Relaxed structures: Si2Te3

In Si2Te3, every Te atom was replaced by S or Se. Each began in the structure of Si2Te3, and the atoms and the lattice relaxed within its symmetry.

Si2S3 (P-31m), relaxed in r2SCAN+rVV10 (VASP):
{"group": "P-31m", "cell": {"a": 5.928, "c": 6.314}, "sites": [["S", "6k", 0, 0.3506, 0.2505], ["Si", "2c", "1/3", "2/3", 0], ["Si", "2e", 0, 0, 0.176]]}

Si2S3 (P-31m), relaxed in rev-vdW-DF2 (VASP):
{"group": "P-31m", "cell": {"a": 5.945, "c": 6.278}, "sites": [["S", "6k", 0, 0.3518, 0.2559], ["Si", "2c", "1/3", "2/3", 0], ["Si", "2e", 0, 0, 0.1782]]}

Si2Se3 (P-31m), relaxed in rev-vdW-DF2 (VASP):
{"group": "P-31m", "cell": {"a": 6.288, "c": 6.556}, "sites": [["Se", "6k", 0, 0.3545, 0.2619], ["Si", "2c", "1/3", "2/3", 0], ["Si", "2e", 0, 0, 0.173]]}

Si2Se3 (P-31m), held on the lattice of Si2Te3, relaxed in r2SCAN+rVV10 (VASP) (doubtful: two programs disagree under rev-vdW-DF2):
{"group": "P-31m", "cell": {"a": 6.795, "c": 7.084}, "sites": [["Se", "6k", 0, 0.3354, 0.2289], ["Si", "2c", "1/3", "2/3", 0], ["Si", "2e", 0, 0, 0.1593]]}

Si2Se3 (P-31m), held on the lattice of Si2Te3, relaxed in rev-vdW-DF2 (VASP) (doubtful: two programs disagree under rev-vdW-DF2):
{"group": "P-31m", "cell": {"a": 6.815, "c": 6.983}, "sites": [["Se", "6k", 0, 0.3372, 0.2361], ["Si", "2c", "1/3", "2/3", 0], ["Si", "2e", 0, 0, 0.163]]}
